Relaxed structures: Ta2Se5

Biaxial strain was applied to Ta2Se5 in the (001) plane. Positive strain is tensile. The atoms and the rest of the lattice relaxed, so that the only stress is the imposed one.

Ta2Se5 (Pmmn), relaxed in HSE06+D3 (VASP):
{"group": "Pmmn", "origin": 2, "cell": {"a": 4.731, "b": 15.142, "c": 6.5}, "sites": [["Se", "2a", 0.25, 0.25, 0.9452], ["Se", "4e", 0.25, 0.1127, 0.4465], ["Se", "4e", 0.25, 0.5714, 0.0383], ["Ta", "4e", 0.25, 0.1012, 0.1022]]}

Ta2Se5 (Pmmn), -1% biaxial strain in the (001) plane, relaxed in HSE06+D3 (VASP):
{"group": "Pmmn", "origin": 2, "cell": {"a": 4.682, "b": 14.985, "c": 6.552}, "sites": [["Se", "2a", 0.25, 0.25, 0.9408], ["Se", "4e", 0.25, 0.1135, 0.443], ["Se", "4e", 0.25, 0.5732, 0.0469], ["Ta", "4e", 0.25, 0.1009, 0.1015]]}

Ta2Se5 (Pmmn), -1% biaxial strain in the (001) plane, relaxed in rVV10 (our DFT code):
{"group": "Pmmn", "origin": 2, "cell": {"a": 4.698, "b": 15.319, "c": 6.278}, "sites": [["Se", "2a", 0.25, 0.25, 0.948], ["Se", "4e", 0.25, 0.1107, 0.4723], ["Se", "4e", 0.25, 0.5748, 0.0607], ["Ta", "4e", 0.25, 0.1, 0.1078]]}

Ta2Se5 (Pmmn), -1% biaxial strain in the (001) plane, relaxed in r2SCAN+D3(BJ) (our DFT code):
{"group": "Pmmn", "origin": 2, "cell": {"a": 4.676, "b": 15.055, "c": 6.29}, "sites": [["Se", "2a", 0.25, 0.25, 0.951], ["Se", "4e", 0.25, 0.1099, 0.4657], ["Se", "4e", 0.25, 0.5744, 0.0504], ["Ta", "4e", 0.25, 0.0995, 0.1077]]}

Ta2Se5 (Pmmn), -2% biaxial strain in the (001) plane, relaxed in HSE06+D3 (VASP):
{"group": "Pmmn", "origin": 2, "cell": {"a": 4.634, "b": 14.834, "c": 6.608}, "sites": [["Se", "2a", 0.25, 0.25, 0.9362], ["Se", "4e", 0.25, 0.1144, 0.4389], ["Se", "4e", 0.25, 0.575, 0.0554], ["Ta", "4e", 0.25, 0.1006, 0.1003]]}

Ta2Se5 (Pmmn), -2% biaxial strain in the (001) plane, relaxed in rVV10 (our DFT code):
{"group": "Pmmn", "origin": 2, "cell": {"a": 4.65, "b": 15.164, "c": 6.343}, "sites": [["Se", "2a", 0.25, 0.25, 0.9423], ["Se", "4e", 0.25, 0.1124, 0.4659], ["Se", "4e", 0.25, 0.5765, 0.0704], ["Ta", "4e", 0.25, 0.0996, 0.1053]]}

Ta2Se5 (Pmmn), -2% biaxial strain in the (001) plane, relaxed in r2SCAN+D3(BJ) (our DFT code):
{"group": "Pmmn", "origin": 2, "cell": {"a": 4.629, "b": 14.903, "c": 6.356}, "sites": [["Se", "2a", 0.25, 0.25, 0.9455], ["Se", "4e", 0.25, 0.1114, 0.4604], ["Se", "4e", 0.25, 0.5761, 0.0589], ["Ta", "4e", 0.25, 0.0993, 0.1062]]}

Ta2Se5 (Pmmn), -3% biaxial strain in the (001) plane, relaxed in HSE06+D3 (VASP):
{"group": "Pmmn", "origin": 2, "cell": {"a": 4.587, "b": 14.683, "c": 6.66}, "sites": [["Se", "2a", 0.25, 0.25, 0.9311], ["Se", "4e", 0.25, 0.1153, 0.4347], ["Se", "4e", 0.25, 0.5767, 0.0638], ["Ta", "4e", 0.25, 0.1004, 0.0988]]}

Ta2Se5 (Pmmn), -3% biaxial strain in the (001) plane, relaxed in rVV10 (our DFT code):
{"group": "Pmmn", "origin": 2, "cell": {"a": 4.603, "b": 15.009, "c": 6.401}, "sites": [["Se", "2a", 0.25, 0.25, 0.9367], ["Se", "4e", 0.25, 0.1141, 0.4603], ["Se", "4e", 0.25, 0.578, 0.0793], ["Ta", "4e", 0.25, 0.0991, 0.1031]]}

Ta2Se5 (Pmmn), -3% biaxial strain in the (001) plane, relaxed in r2SCAN+D3(BJ) (our DFT code):
{"group": "Pmmn", "origin": 2, "cell": {"a": 4.581, "b": 14.75, "c": 6.416}, "sites": [["Se", "2a", 0.25, 0.25, 0.9399], ["Se", "4e", 0.25, 0.1127, 0.4553], ["Se", "4e", 0.25, 0.5776, 0.0672], ["Ta", "4e", 0.25, 0.099, 0.1045]]}

Ta2Se5 (Pmmn), -3% biaxial strain in the (001) plane, other dimensions held, relaxed in HSE06+D3 (VASP):
{"group": "Pmmn", "origin": 2, "cell": {"a": 4.587, "b": 14.683, "c": 6.507}, "sites": [["Se", "2a", 0.25, 0.25, 0.9325], ["Se", "4e", 0.25, 0.1145, 0.4452], ["Se", "4e", 0.25, 0.577, 0.065], ["Ta", "4e", 0.25, 0.1, 0.1015]]}

Ta2Se5 (Pmmn), -3% biaxial strain in the (001) plane, other dimensions held, relaxed in rVV10 (our DFT code):
{"group": "Pmmn", "origin": 2, "cell": {"a": 4.603, "b": 15.009, "c": 6.207}, "sites": [["Se", "2a", 0.25, 0.25, 0.9411], ["Se", "4e", 0.25, 0.1126, 0.4745], ["Se", "4e", 0.25, 0.5785, 0.0802], ["Ta", "4e", 0.25, 0.0984, 0.1065]]}

Ta2Se5 (Pmmn), -3% biaxial strain in the (001) plane, other dimensions held, relaxed in r2SCAN+D3(BJ) (our DFT code):
{"group": "Pmmn", "origin": 2, "cell": {"a": 4.581, "b": 14.75, "c": 6.219}, "sites": [["Se", "2a", 0.25, 0.25, 0.9439], ["Se", "4e", 0.25, 0.1111, 0.4701], ["Se", "4e", 0.25, 0.578, 0.0676], ["Ta", "4e", 0.25, 0.0984, 0.1084]]}
